Relaxed structures: NaAgIn2S4

In NaAgIn2S4 at 1 GPa, every In atom was replaced by Al, Sc or Ga. Each began in the structure of NaAgIn2S4, and the atoms and the lattice relaxed at 1 GPa within its symmetry.

NaAgAl2S4 (C2/m), at 1 GPa, relaxed in PBEsol (VASP):
{"group": "C2/m", "cell": {"a": 14.232, "b": 3.491, "c": 6.032, "beta": 113.98}, "sites": [["Ag", "2a", 0, 0, 0], ["Al", "4i", 0.2494, 0.5, 0.7512], ["Na", "2d", 0, 0.5, 0.5], ["S", "4i", 0.1461, 0, 0.82], ["S", "4i", 0.1482, 0.5, 0.3145]]}

NaAgSc2S4 (C2/m), at 1 GPa, relaxed in PBEsol (VASP):
{"group": "C2/m", "cell": {"a": 14.398, "b": 3.66, "c": 6.327, "beta": 116.04}, "sites": [["Ag", "2a", 0, 0, 0], ["Na", "2d", 0, 0.5, 0.5], ["S", "4i", 0.1364, 0.5, 0.9708], ["S", "4i", 0.1385, 0, 0.4717], ["Sc", "4i", 0.2472, 0, 0.2488]]}

NaAgGa2S4 (C2/m), at 1 GPa, relaxed in PBEsol (VASP):
{"group": "C2/m", "cell": {"a": 14.25, "b": 3.539, "c": 6.1, "beta": 113.89}, "sites": [["Ag", "2a", 0, 0, 0], ["Ga", "4i", 0.2472, 0.5, 0.7479], ["Na", "2d", 0, 0.5, 0.5], ["S", "4i", 0.1431, 0, 0.8213], ["S", "4i", 0.146, 0.5, 0.3092]]}
